Relaxed structures: Y2Rh5P2

In Y2Rh5P2, every Rh atom was replaced by Co, Pt or Au. Each began in the structure of Y2Rh5P2, and the atoms and the lattice relaxed within its symmetry.

Y2Rh5P2 (P4/mmm), relaxed in PBEsol:
{"group": "P4/mmm", "cell": {"a": 4.047, "c": 8.617}, "sites": [["P", "2h", 0.5, 0.5, 0.3608], ["Rh", "1c", 0.5, 0.5, 0], ["Rh", "4i", 0, 0.5, 0.2411], ["Y", "1a", 0, 0, 0], ["Y", "1b", 0, 0, 0.5]]}

Y2Rh5P2 (P4/mmm), relaxed in r2SCAN+rVV10:
{"group": "P4/mmm", "cell": {"a": 4.063, "c": 8.649}, "sites": [["P", "2h", 0.5, 0.5, 0.3601], ["Rh", "1c", 0.5, 0.5, 0], ["Rh", "4i", 0, 0.5, 0.2417], ["Y", "1a", 0, 0, 0], ["Y", "1b", 0, 0, 0.5]]}

Y2Rh5P2 (P4/mmm), relaxed in HSE06:
{"group": "P4/mmm", "cell": {"a": 4.061, "c": 8.644}, "sites": [["P", "2h", 0.5, 0.5, 0.3586], ["Rh", "1c", 0.5, 0.5, 0], ["Rh", "4i", 0, 0.5, 0.2432], ["Y", "1a", 0, 0, 0], ["Y", "1b", 0, 0, 0.5]]}

Y2Co5P2 (P4/mmm), spin-polarized, relaxed in r2SCAN+rVV10:
{"group": "P4/mmm", "cell": {"a": 3.861, "c": 8.324}, "sites": [["Co", "1c", 0.5, 0.5, 0], ["Co", "4i", 0, 0.5, 0.2317], ["P", "2h", 0.5, 0.5, 0.3432], ["Y", "1a", 0, 0, 0], ["Y", "1b", 0, 0, 0.5]]}

Y2Co5P2 (P4/mmm), spin-polarized, relaxed in HSE06 (doubtful):
{"group": "P4/mmm", "cell": {"a": 4.13, "c": 8.09}, "sites": [["Co", "1c", 0.5, 0.5, 0], ["Co", "4i", 0, 0.5, 0.2228], ["P", "2h", 0.5, 0.5, 0.3184], ["Y", "1a", 0, 0, 0], ["Y", "1b", 0, 0, 0.5]]}

Y2Pt5P2 (P4/mmm), relaxed in PBEsol:
{"group": "P4/mmm", "cell": {"a": 4.119, "c": 8.798}, "sites": [["P", "2h", 0.5, 0.5, 0.3732], ["Pt", "1c", 0.5, 0.5, 0], ["Pt", "4i", 0, 0.5, 0.2383], ["Y", "1a", 0, 0, 0], ["Y", "1b", 0, 0, 0.5]]}

Y2Pt5P2 (P4/mmm), relaxed in r2SCAN+rVV10:
{"group": "P4/mmm", "cell": {"a": 4.139, "c": 8.799}, "sites": [["P", "2h", 0.5, 0.5, 0.3731], ["Pt", "1c", 0.5, 0.5, 0], ["Pt", "4i", 0, 0.5, 0.2391], ["Y", "1a", 0, 0, 0], ["Y", "1b", 0, 0, 0.5]]}

Y2Pt5P2 (P4/mmm), relaxed in HSE06:
{"group": "P4/mmm", "cell": {"a": 4.16, "c": 8.752}, "sites": [["P", "2h", 0.5, 0.5, 0.3715], ["Pt", "1c", 0.5, 0.5, 0], ["Pt", "4i", 0, 0.5, 0.2398], ["Y", "1a", 0, 0, 0], ["Y", "1b", 0, 0, 0.5]]}

Y2Au5P2 (P4/mmm), unstable to distortion according to a learned potential, relaxed in PBEsol:
{"group": "P4/mmm", "cell": {"a": 4.084, "c": 10.05}, "sites": [["Au", "1c", 0.5, 0.5, 0], ["Au", "4i", 0, 0.5, 0.2222], ["P", "2h", 0.5, 0.5, 0.3895], ["Y", "1a", 0, 0, 0], ["Y", "1b", 0, 0, 0.5]]}

Y2Au5P2 (P4/mmm), unstable to distortion according to a learned potential, relaxed in r2SCAN+rVV10:
{"group": "P4/mmm", "cell": {"a": 4.093, "c": 10.192}, "sites": [["Au", "1c", 0.5, 0.5, 0], ["Au", "4i", 0, 0.5, 0.2196], ["P", "2h", 0.5, 0.5, 0.3917], ["Y", "1a", 0, 0, 0], ["Y", "1b", 0, 0, 0.5]]}

Y2Au5P2 (P4/mmm), unstable to distortion according to a learned potential, relaxed in HSE06:
{"group": "P4/mmm", "cell": {"a": 4.12, "c": 10.181}, "sites": [["Au", "1c", 0.5, 0.5, 0], ["Au", "4i", 0, 0.5, 0.2211], ["P", "2h", 0.5, 0.5, 0.3915], ["Y", "1a", 0, 0, 0], ["Y", "1b", 0, 0, 0.5]]}

Y2Pt5P2 (P4/mmm), held on the lattice of Y2Rh5P2, relaxed in r2SCAN:
{"group": "P4/mmm", "cell": {"a": 4.076, "c": 8.683}, "sites": [["P", "2h", 0.5, 0.5, 0.375], ["Pt", "1c", 0.5, 0.5, 0], ["Pt", "4i", 0, 0.5, 0.2387], ["Y", "1a", 0, 0, 0], ["Y", "1b", 0, 0, 0.5]]}

Y2Pt5P2 (P4/mmm), held on the lattice of Y2Rh5P2, relaxed in PBEsol:
{"group": "P4/mmm", "cell": {"a": 4.047, "c": 8.617}, "sites": [["P", "2h", 0.5, 0.5, 0.3749], ["Pt", "1c", 0.5, 0.5, 0], ["Pt", "4i", 0, 0.5, 0.2376], ["Y", "1a", 0, 0, 0], ["Y", "1b", 0, 0, 0.5]]}

Y2Pt5P2 (P4/mmm), held on the lattice of Y2Rh5P2, relaxed in r2SCAN+rVV10:
{"group": "P4/mmm", "cell": {"a": 4.062, "c": 8.651}, "sites": [["P", "2h", 0.5, 0.5, 0.3751], ["Pt", "1c", 0.5, 0.5, 0], ["Pt", "4i", 0, 0.5, 0.2382], ["Y", "1a", 0, 0, 0], ["Y", "1b", 0, 0, 0.5]]}

Y2Pt5P2 (P4/mmm), held on the lattice of Y2Rh5P2, relaxed in HSE06:
{"group": "P4/mmm", "cell": {"a": 4.061, "c": 8.644}, "sites": [["P", "2h", 0.5, 0.5, 0.3745], ["Pt", "1c", 0.5, 0.5, 0], ["Pt", "4i", 0, 0.5, 0.2386], ["Y", "1a", 0, 0, 0], ["Y", "1b", 0, 0, 0.5]]}
